Relaxed structures: Mo2SSe3

In Mo2SSe3, one S atom in 4 was replaced by N, P or As. All runs used one cell of 24 atoms, in which the atoms and the lattice relaxed.

N substituting for S in Mo2SSe3 (P3m1), 1 in 4, relaxed in r2SCAN+D3(BJ) (VASP):
{"group": "P3m1", "cell": {"a": 6.509, "c": 12.797}, "sites": [["Mo", "1a", 0, 0, 0.7472], ["Mo", "1c", "2/3", "1/3", 0.264], ["Mo", "3d", 0.1569, 0.3137, 0.2623], ["Mo", "3d", 0.5001, 0.0001, 0.7462], ["N", "1a", 0, 0, 0.3352], ["S", "3d", 0.0024, 0.5012, 0.3798], ["Se", "1a", 0, 0, 0.1179], ["Se", "1c", "2/3", "1/3", 0.6155], ["Se", "1c", "2/3", "1/3", 0.8774], ["Se", "3d", 0.0014, 0.5007, 0.133], ["Se", "3d", 0.1661, 0.3322, 0.6157], ["Se", "3d", 0.1672, 0.3344, 0.8773]]}

As substituting for S in Mo2SSe3 (P3m1), 1 in 4, relaxed in r2SCAN+D3(BJ) (VASP):
{"group": "P3m1", "cell": {"a": 6.577, "c": 12.667}, "sites": [["As", "1a", 0, 0, 0.388], ["Mo", "1a", 0, 0, 0.7453], ["Mo", "1c", "2/3", "1/3", 0.2596], ["Mo", "3d", 0.0001, 0.5, 0.7448], ["Mo", "3d", 0.1684, 0.3368, 0.2588], ["S", "3d", 0.0006, 0.5003, 0.3761], ["Se", "1a", 0, 0, 0.1293], ["Se", "1c", "2/3", "1/3", 0.6139], ["Se", "1c", "2/3", "1/3", 0.8759], ["Se", "3d", 0.1661, 0.3322, 0.614], ["Se", "3d", 0.1668, 0.3336, 0.8763], ["Se", "3d", 0.5014, 0.0027, 0.1261]]}
